Relaxed structures: NaMn2InTe4

A uniaxial stress strained NaMn2InTe4 along [110]. Positive strain is tensile. Indices refer to the conventional cell of the ordered crystal (I-42m). On the tetragonal axes of the simpler crystal in which Na and In aren't told apart, [110] is of the type <100>. The atoms and the rest of the lattice relaxed, so that the only stress is the imposed one.

NaMn2InTe4 (I-42m), +1.5% uniaxial strain along [110], spin-polarized, relaxed in PBE (VASP):
{"group": "Fmm2", "cell": {"a": 9.359, "b": 9.513, "c": 12.513}, "sites": [["In", "4a", 0, 0, 0.5004], ["Mn", "8b", 0.25, 0.25, 0.2491], ["Na", "4a", 0, 0, 0.9974], ["Te", "8c", 0, 0.2357, 0.3607], ["Te", "8d", 0.2378, 0, 0.6413]]}

NaMn2InTe4 (I-42m), +3% uniaxial strain along [110], spin-polarized, relaxed in PBE (VASP):
{"group": "Fmm2", "cell": {"a": 9.347, "b": 9.654, "c": 12.376}, "sites": [["In", "4a", 0, 0, 0.5008], ["Mn", "8b", 0.25, 0.25, 0.2483], ["Na", "4a", 0, 0, 0.9947], ["Te", "8c", 0, 0.2343, 0.3613], ["Te", "8d", 0.2385, 0, 0.6426]]}

NaMn2InTe4 (I-42m), +4.5% uniaxial strain along [110], spin-polarized, relaxed in PBE (VASP):
{"group": "Fmm2", "cell": {"a": 9.338, "b": 9.795, "c": 12.232}, "sites": [["In", "4a", 0, 0, 0.5011], ["Mn", "8b", 0.25, 0.25, 0.2475], ["Na", "4a", 0, 0, 0.9921], ["Te", "8c", 0, 0.2332, 0.362], ["Te", "8d", 0.239, 0, 0.6439]]}

NaMn2InTe4 (I-42m), +4.5% uniaxial strain along [110], other dimensions held, spin-polarized, relaxed in PBE (VASP):
{"group": "Fmm2", "cell": {"a": 9.373, "b": 9.795, "c": 12.642}, "sites": [["In", "4a", 0, 0, 0.4991], ["Mn", "8b", 0.25, 0.25, 0.252], ["Na", "4a", 0, 0, 0.0063], ["Te", "8c", 0, 0.2323, 0.6383], ["Te", "8d", 0.2375, 0, 0.357]]}
